Relaxed structures: ZnSiN2

In strained ZnSiN2, one Si atom in 9 was replaced by Al, Sb or Bi. All runs used one cell of 36 atoms, in which the atoms and the lattice normal to the strained plane relaxed.

ZnSiN2 (P3m1), under +1.2% of biaxial strain in the (0001) plane (on the ordered crystal's own axes), relaxed in PBE (VASP):
{"group": "P3m1", "cell": {"a": 3.109, "c": 5.245}, "sites": [["N", "1a", 0, 0, 0.1613], ["N", "1c", "2/3", "1/3", 0.6023], ["Si", "1a", 0, 0, 0.4782], ["Zn", "1c", "2/3", "1/3", 0.0083]]}

Al substituting for Si in ZnSiN2 (P3m1), under +1.2% of biaxial strain in the (0001) plane (on the ordered crystal's own axes), 1 in 9, relaxed in PBE (VASP):
{"group": "R3m", "cell": {"a": 9.328, "c": 15.75}, "sites": [["Al", "3a", 0, 0, 0.8284], ["N", "3a", 0, 0, 0.0523], ["N", "3a", 0, 0, 0.3875], ["N", "3a", 0, 0, 0.7137], ["N", "9b", 0.2149, 0.4298, 0.5353], ["N", "9b", 0.2219, 0.4438, 0.1999], ["N", "9b", 0.2221, 0.4442, 0.867], ["N", "18c", 0.0007, 0.3338, 0.0539], ["Si", "3a", 0, 0, 0.159], ["Si", "3a", 0, 0, 0.494], ["Si", "18c", 0.0016, 0.3311, 0.4939], ["Zn", "9b", 0.221, 0.4421, 0.6691], ["Zn", "9b", 0.2219, 0.1109, 0.3355], ["Zn", "9b", 0.2222, 0.1111, 0.6694]]}

Sb substituting for Si in ZnSiN2 (P3m1), under +1.2% of biaxial strain in the (0001) plane (on the ordered crystal's own axes), 1 in 9, spin-polarized, relaxed in PBE (VASP):
{"group": "R3m", "cell": {"a": 9.328, "c": 15.864}, "sites": [["N", "3a", 0, 0, 0.0528], ["N", "3a", 0, 0, 0.3888], ["N", "3a", 0, 0, 0.7015], ["N", "9b", 0.201, 0.402, 0.5388], ["N", "9b", 0.2213, 0.4426, 0.2002], ["N", "9b", 0.2221, 0.111, 0.2006], ["N", "18c", 0.0005, 0.3337, 0.0551], ["Sb", "3a", 0, 0, 0.826], ["Si", "3a", 0, 0, 0.1586], ["Si", "3a", 0, 0, 0.4939], ["Si", "18c", 0.0082, 0.3379, 0.1601], ["Zn", "9b", 0.217, 0.434, 0.3332], ["Zn", "9b", 0.2205, 0.4411, 0.6708], ["Zn", "9b", 0.2216, 0.1108, 0.3356]]}

Bi substituting for Si in ZnSiN2 (P3m1), under +1.2% of biaxial strain in the (0001) plane (on the ordered crystal's own axes), 1 in 9, relaxed in PBE (VASP):
{"group": "R3m", "cell": {"a": 9.328, "c": 15.889}, "sites": [["Bi", "3a", 0, 0, 0.8234], ["N", "3a", 0, 0, 0.052], ["N", "3a", 0, 0, 0.3912], ["N", "3a", 0, 0, 0.6875], ["N", "9b", 0.1945, 0.389, 0.5409], ["N", "9b", 0.2196, 0.4392, 0.1994], ["N", "9b", 0.222, 0.111, 0.2007], ["N", "18c", 0.0001, 0.334, 0.0556], ["Si", "3a", 0, 0, 0.1587], ["Si", "3a", 0, 0, 0.4976], ["Si", "18c", 0.0094, 0.3403, 0.1614], ["Zn", "9b", 0.2161, 0.4323, 0.3318], ["Zn", "9b", 0.2196, 0.4392, 0.6702], ["Zn", "9b", 0.2208, 0.1104, 0.3363]]}
